Relaxed structures: Ta2Ga3

In Ta2Ga3, one Ga atom in 18 (next to 4 Ga and 8 Ta) was replaced by Cd, In or Hg. All runs used one cell of 30 atoms, in which the atoms and the lattice relaxed.

Cd substituting for Ga (next to 4 Ga and 8 Ta) in Ta2Ga3 (P4/m), 1 in 18, relaxed in PBE (GPAW):
{"group": "P4/m", "cell": {"a": 6.351, "c": 12.42}, "sites": [["Cd", "1a", 0, 0, 0], ["Ga", "1d", 0.5, 0.5, 0.5], ["Ga", "2g", 0, 0, 0.3329], ["Ga", "2h", 0.5, 0.5, 0.168], ["Ga", "4j", 0.1839, 0.3987, 0], ["Ga", "8l", 0.182, 0.3964, 0.3347], ["Ta", "4k", 0.13, 0.6974, 0.5], ["Ta", "8l", 0.1301, 0.6932, 0.1696]]}

In substituting for Ga (next to 4 Ga and 8 Ta) in Ta2Ga3 (P4/m), 1 in 18, relaxed in PBE (GPAW):
{"group": "P4/m", "cell": {"a": 6.363, "c": 12.425}, "sites": [["Ga", "1d", 0.5, 0.5, 0.5], ["Ga", "2g", 0, 0, 0.3329], ["Ga", "2h", 0.5, 0.5, 0.1707], ["Ga", "4j", 0.1866, 0.4048, 0], ["Ga", "8l", 0.1806, 0.3963, 0.3349], ["In", "1a", 0, 0, 0], ["Ta", "4k", 0.13, 0.6976, 0.5], ["Ta", "8l", 0.131, 0.6932, 0.1694]]}

Hg substituting for Ga (next to 4 Ga and 8 Ta) in Ta2Ga3 (P4/m), 1 in 18, relaxed in PBE (GPAW):
{"group": "P4/m", "cell": {"a": 6.354, "c": 12.425}, "sites": [["Ga", "1d", 0.5, 0.5, 0.5], ["Ga", "2g", 0, 0, 0.3321], ["Ga", "2h", 0.5, 0.5, 0.1717], ["Ga", "4j", 0.1868, 0.4022, 0], ["Ga", "8l", 0.1808, 0.3956, 0.3348], ["Hg", "1a", 0, 0, 0], ["Ta", "4k", 0.1302, 0.6978, 0.5], ["Ta", "8l", 0.1307, 0.6922, 0.1693]]}
